Relaxed structures: In5Sb4Bi

Biaxial strain was applied to In5Sb4Bi in the (001) plane. Positive strain is tensile. The atoms and the rest of the lattice relaxed, so that the only stress is the imposed one.

In5Sb4Bi (Imm2), -1.5% biaxial strain in the (001) plane, relaxed in PBEsol (VASP):
{"group": "Imm2", "cell": {"a": 4.588, "b": 22.849, "c": 6.645}, "sites": [["Bi", "2b", 0, 0.5, 0.7509], ["In", "2a", 0, 0, 0.9905], ["In", "4d", 0, 0.1998, 0.003], ["In", "4d", 0, 0.3972, 0.0028], ["Sb", "4d", 0, 0.1011, 0.7491], ["Sb", "4d", 0, 0.2987, 0.7494]]}

In5Sb4Bi (Imm2), -0.75% biaxial strain in the (001) plane, relaxed in PBEsol (VASP):
{"group": "Imm2", "cell": {"a": 4.623, "b": 23.023, "c": 6.591}, "sites": [["Bi", "2b", 0, 0.5, 0.2489], ["In", "2a", 0, 0, 0.0094], ["In", "4d", 0, 0.1998, 0.9971], ["In", "4d", 0, 0.3972, 0.9971], ["Sb", "4d", 0, 0.1011, 0.2509], ["Sb", "4d", 0, 0.2987, 0.2507]]}

In5Sb4Bi (Imm2), +0.75% biaxial strain in the (001) plane, relaxed in PBEsol (VASP):
{"group": "Imm2", "cell": {"a": 4.693, "b": 23.371, "c": 6.479}, "sites": [["Bi", "2b", 0, 0.5, 0.2488], ["In", "2a", 0, 0, 0.0089], ["In", "4d", 0, 0.1998, 0.9974], ["In", "4d", 0, 0.3972, 0.997], ["Sb", "4d", 0, 0.101, 0.2509], ["Sb", "4d", 0, 0.2987, 0.2509]]}

In5Sb4Bi (Imm2), +1.5% biaxial strain in the (001) plane, relaxed in PBEsol (VASP):
{"group": "Imm2", "cell": {"a": 4.728, "b": 23.545, "c": 6.423}, "sites": [["Bi", "2b", 0, 0.5, 0.2486], ["In", "2a", 0, 0, 0.0086], ["In", "4d", 0, 0.1998, 0.9975], ["In", "4d", 0, 0.3972, 0.997], ["Sb", "4d", 0, 0.101, 0.2509], ["Sb", "4d", 0, 0.2987, 0.251]]}

In5Sb4Bi (Imm2), +1.5% biaxial strain in the (001) plane, other dimensions held, relaxed in PBEsol (VASP):
{"group": "Imm2", "cell": {"a": 4.728, "b": 23.545, "c": 6.536}, "sites": [["Bi", "2b", 0, 0.5, 0.2492], ["In", "2a", 0, 0, 0.009], ["In", "4d", 0, 0.1998, 0.9973], ["In", "4d", 0, 0.3973, 0.997], ["Sb", "4d", 0, 0.1011, 0.2509], ["Sb", "4d", 0, 0.2987, 0.2507]]}
